Monoclinic Rb2Be2Br5Cl from first principles

This crystal was derived from RbBeCl3 (Cmc21) by replacing 83.3% of the Cl by Br in an ordered pattern.

How was it computed?
Structure relaxed by r2SCAN in our DFT code. Also run on that structure: G0W0@HSE06 (VASP). Relaxed separately: PBEsol (our DFT code).

Computing times, on virtual CPUs of a shared Intel Xeon server
Method | k-points | One run
r2SCAN (our DFT code) | 4×4×4 | 3.5 min on 1 CPU
PBEsol (our DFT code) | 4×4×4 | 2.1 min on 1 CPU
HSE06 (our DFT code) | 2×2×2 | 78 s on 1 CPU
DD-RSH-CAM (our DFT code) | 2×2×2 | 2.5 min on 1 CPU
G0W0@HSE06 (VASP) | 2×2×2 | not given
evGW@r2SCAN (VASP) | 2×2×2 | not given
One run is the wall time to compute the 10-atom cell from scratch, at fixed geometry with those k-points, plus any analysis of its bands, orbitals and charges, which differs between methods. One run of DD-RSH-CAM (our DFT code) leaves out the run for its permittivity.

The G0W0@HSE06 gap is rough, as its basis and k-mesh aren't fully converged. The formation energy's elemental references include the Br2 molecule.

What does the calculation predict?
Property | r2SCAN | G0W0@HSE06 | PBEsol
Band gap (eV) | 5.05 | 7.08 | 4.32
Formation energy (eV/atom) | −1.694 | n/a | −1.523
Volume per atom (Å³) | 31.19 | n/a | 30.73
Harmonic-mean electron mass (m_e) | 0.391 | n/a | 0.370
Harmonic-mean hole mass (m_e) | 1.70 | n/a | 1.56
Mean electronic permittivity | 2.69 | n/a | 2.86

In r2SCAN the gap is indirect; the valence edge is mainly Br p. evGW@r2SCAN tends to overestimate gaps. The self-consistent evGW@r2SCAN in the program VASP gives a band gap of 7.59 eV.

What is known of its stability?
At 0 K, r2SCAN finds a vibration that is very soft or unstable.

Where are the atoms?
The crystal is monoclinic, Cm (No. 8), with a = 14.033 Å, b = 7.379 Å, c = 6.025 Å, β = 91.1°. Its sites are Be 2a (0.5724, 0, 0.899), 2a (0.4292, 0, 0.420); Cl 2a (0.5655, 0, 0.548); Br 2a (0.4270, 0, 0.040), 4b (0.1440, 0.254, 0.996), 4b (0.3579, 0.248, 0.506); Rb 2a (0.8600, 0, 0.009), 2a (0.1421, 0, 0.503). Be has 3 Br at 2.15 to 2.29 and 1 Cl at 2.05 to 2.11 Å.